Relaxed structures from a DFT study of SnO2 (P42/mnm) with Ti on 4.17% of the Sn sites (1.1×10²¹ cm⁻³); periodic array of neutral dopants, at the undoped r2SCAN lattice

They can include metastable forms, forms that only their symmetry keeps from distorting, and reference structures, such as a clean host or a free molecule. Many lattices were held, and may come from another functional.

A doped cell (48 O, 23 Sn and 1 Ti atoms), relaxed in r2SCAN on the undoped crystal's lattice:
72
Lattice="0 9.5187 0 -9.5187 0 0 4.7593 4.7593 9.6027" pbc="T T T"
Sn -4.759 0 0
Ti 0 0 0
O -8.104 1.414 0
O -3.322 1.468 0
O -6.223 3.296 0
O -1.468 3.322 0
Sn -4.759 4.759 0
Sn 0 4.759 0
O -8.051 6.197 0
O -3.296 6.223 0
O -6.197 8.051 0
O -1.414 8.104 0
O -0.902 0.902 1.519
O -8.616 8.616 1.52
O -5.693 0.916 1.599
Sn -7.154 2.365 1.59
Sn -2.37 2.37 1.592
O -8.603 3.825 1.599
O -3.833 3.833 1.604
O -5.686 5.686 1.604
O -0.917 5.693 1.599
Sn -7.149 7.149 1.593
Sn -2.365 7.154 1.59
O -3.826 8.603 1.599
O -6.221 3.298 3.196
O -1.447 3.294 3.196
Sn -4.759 4.76 3.205
Sn 0 4.76 3.199
O -3.298 6.222 3.196
O 1.447 6.225 3.196
O -6.225 8.071 3.196
O -1.448 8.071 3.196
Sn -4.759 9.519 3.199
Sn 0 9.519 3.169
O -3.293 10.966 3.195
O 1.448 10.967 3.195
Sn -2.38 2.38 4.801
Sn 2.379 2.38 4.801
O -3.836 3.836 4.813
O 0.924 3.835 4.802
O -5.683 5.682 4.814
O -0.924 5.683 4.801
Sn -2.38 7.139 4.802
Sn 2.38 7.139 4.801
O -3.835 8.595 4.802
O 0.923 8.596 4.789
O -5.684 10.443 4.801
O -0.923 10.442 4.789
O -6.208 3.311 6.407
O -1.465 3.311 6.407
Sn -4.759 4.759 6.434
Sn -0.001 4.759 6.404
O -3.312 6.208 6.407
O 1.465 6.207 6.407
O -6.207 8.053 6.407
O -1.462 8.057 6.407
Sn -4.76 9.518 6.404
Sn 0 9.518 6.397
O -3.312 10.984 6.407
O 1.461 10.98 6.407
O -0.934 5.676 8.004
Sn -2.395 7.124 8.013
Sn 2.389 7.129 8.01
O -3.843 8.585 8.004
O 0.927 8.593 7.999
O -0.926 10.445 7.999
O 3.843 10.453 8.004
Sn -2.39 11.908 8.01
Sn 2.395 11.914 8.013
O 0.934 13.363 8.004
O 3.857 5.662 8.083
O -3.856 13.375 8.082
